Relaxed structures: Sb2Se3

Biaxial strain was applied to Sb2Se3 in the (100) plane. Positive strain is tensile. The atoms and the rest of the lattice relaxed, so that the only stress is the imposed one.

Sb2Se3 (Pnma), -1% biaxial strain in the (100) plane, relaxed in HSE06+D3 (VASP):
{"group": "Pnma", "cell": {"a": 12.195, "b": 3.924, "c": 11.434}, "sites": [["Sb", "4c", 0.034, 0.25, 0.1704], ["Sb", "4c", 0.1433, 0.75, 0.4631], ["Se", "4c", 0.0494, 0.25, 0.6308], ["Se", "4c", 0.1294, 0.75, 0.0506], ["Se", "4c", 0.2094, 0.25, 0.3071]]}

Sb2Se3 (Pnma), -1% biaxial strain in the (100) plane, relaxed in rVV10 (our DFT code):
{"group": "Pnma", "cell": {"a": 12.272, "b": 4.044, "c": 11.534}, "sites": [["Sb", "4c", 0.0271, 0.25, 0.168], ["Sb", "4c", 0.1456, 0.75, 0.4582], ["Se", "4c", 0.0533, 0.25, 0.6348], ["Se", "4c", 0.1296, 0.75, 0.0491], ["Se", "4c", 0.214, 0.25, 0.3021]]}

Sb2Se3 (Pnma), -1% biaxial strain in the (100) plane, relaxed in r2SCAN+D3(BJ) (our DFT code):
{"group": "Pnma", "cell": {"a": 12.147, "b": 3.947, "c": 11.447}, "sites": [["Sb", "4c", 0.0305, 0.25, 0.1694], ["Sb", "4c", 0.1442, 0.75, 0.4612], ["Se", "4c", 0.0511, 0.25, 0.6311], ["Se", "4c", 0.1287, 0.75, 0.051], ["Se", "4c", 0.2105, 0.25, 0.3045]]}

Sb2Se3 (Pnma), -2% biaxial strain in the (100) plane, relaxed in HSE06+D3 (VASP):
{"group": "Pnma", "cell": {"a": 12.364, "b": 3.884, "c": 11.319}, "sites": [["Sb", "4c", 0.035, 0.25, 0.1688], ["Sb", "4c", 0.1427, 0.75, 0.4632], ["Se", "4c", 0.0472, 0.25, 0.6325], ["Se", "4c", 0.1303, 0.75, 0.047], ["Se", "4c", 0.2092, 0.25, 0.3057]]}

Sb2Se3 (Pnma), -2% biaxial strain in the (100) plane, relaxed in rVV10 (our DFT code):
{"group": "Pnma", "cell": {"a": 12.447, "b": 4.003, "c": 11.418}, "sites": [["Sb", "4c", 0.0284, 0.25, 0.1668], ["Sb", "4c", 0.1451, 0.75, 0.4584], ["Se", "4c", 0.0512, 0.25, 0.6364], ["Se", "4c", 0.1306, 0.75, 0.0457], ["Se", "4c", 0.2139, 0.25, 0.3008]]}

Sb2Se3 (Pnma), -2% biaxial strain in the (100) plane, relaxed in r2SCAN+D3(BJ) (our DFT code):
{"group": "Pnma", "cell": {"a": 12.296, "b": 3.907, "c": 11.331}, "sites": [["Sb", "4c", 0.0313, 0.25, 0.1681], ["Sb", "4c", 0.1439, 0.75, 0.4611], ["Se", "4c", 0.0492, 0.25, 0.6328], ["Se", "4c", 0.1295, 0.75, 0.0477], ["Se", "4c", 0.2106, 0.25, 0.3031]]}

Sb2Se3 (Pnma), -3% biaxial strain in the (100) plane, relaxed in HSE06+D3 (VASP):
{"group": "Pnma", "cell": {"a": 12.567, "b": 3.844, "c": 11.203}, "sites": [["Sb", "4c", 0.0363, 0.25, 0.1671], ["Sb", "4c", 0.1418, 0.75, 0.4633], ["Se", "4c", 0.0448, 0.25, 0.6343], ["Se", "4c", 0.131, 0.75, 0.043], ["Se", "4c", 0.2087, 0.25, 0.3044]]}

Sb2Se3 (Pnma), -3% biaxial strain in the (100) plane, relaxed in rVV10 (our DFT code):
{"group": "Pnma", "cell": {"a": 12.646, "b": 3.963, "c": 11.301}, "sites": [["Sb", "4c", 0.0302, 0.25, 0.1655], ["Sb", "4c", 0.1445, 0.75, 0.4587], ["Se", "4c", 0.0488, 0.25, 0.638], ["Se", "4c", 0.1314, 0.75, 0.0417], ["Se", "4c", 0.2136, 0.25, 0.2997]]}

Sb2Se3 (Pnma), -3% biaxial strain in the (100) plane, relaxed in r2SCAN+D3(BJ) (our DFT code):
{"group": "Pnma", "cell": {"a": 12.472, "b": 3.867, "c": 11.215}, "sites": [["Sb", "4c", 0.0324, 0.25, 0.1667], ["Sb", "4c", 0.1433, 0.75, 0.4613], ["Se", "4c", 0.047, 0.25, 0.6345], ["Se", "4c", 0.1303, 0.75, 0.044], ["Se", "4c", 0.2104, 0.25, 0.3018]]}

Sb2Se3 (Pnma), -3% biaxial strain in the (100) plane, relaxed in LDA (CP2K):
{"group": "Pnma", "cell": {"a": 12.275, "b": 3.857, "c": 10.863}, "sites": [["Sb", "4c", 0.0271, 0.25, 0.1666], ["Sb", "4c", 0.1472, 0.75, 0.4614], ["Se", "4c", 0.0488, 0.25, 0.6388], ["Se", "4c", 0.1326, 0.75, 0.0407], ["Se", "4c", 0.215, 0.25, 0.2986]]}

Sb2Se3 (Pnma), -3% biaxial strain in the (100) plane, other dimensions held, relaxed in HSE06+D3 (VASP):
{"group": "Pnma", "cell": {"a": 12.055, "b": 3.844, "c": 11.203}, "sites": [["Sb", "4c", 0.0305, 0.25, 0.1693], ["Sb", "4c", 0.147, 0.75, 0.462], ["Se", "4c", 0.0491, 0.25, 0.6334], ["Se", "4c", 0.1312, 0.75, 0.047], ["Se", "4c", 0.2133, 0.25, 0.3024]]}

Sb2Se3 (Pnma), -3% biaxial strain in the (100) plane, other dimensions held, relaxed in rVV10 (our DFT code):
{"group": "Pnma", "cell": {"a": 12.123, "b": 3.963, "c": 11.301}, "sites": [["Sb", "4c", 0.0223, 0.25, 0.1674], ["Sb", "4c", 0.1495, 0.75, 0.457], ["Se", "4c", 0.0535, 0.25, 0.6365], ["Se", "4c", 0.1313, 0.75, 0.0472], ["Se", "4c", 0.2172, 0.25, 0.2972]]}

Sb2Se3 (Pnma), -3% biaxial strain in the (100) plane, other dimensions held, relaxed in r2SCAN+D3(BJ) (our DFT code):
{"group": "Pnma", "cell": {"a": 12.023, "b": 3.867, "c": 11.215}, "sites": [["Sb", "4c", 0.0267, 0.25, 0.1684], ["Sb", "4c", 0.1477, 0.75, 0.4599], ["Se", "4c", 0.0509, 0.25, 0.6336], ["Se", "4c", 0.1303, 0.75, 0.0478], ["Se", "4c", 0.214, 0.25, 0.2999]]}
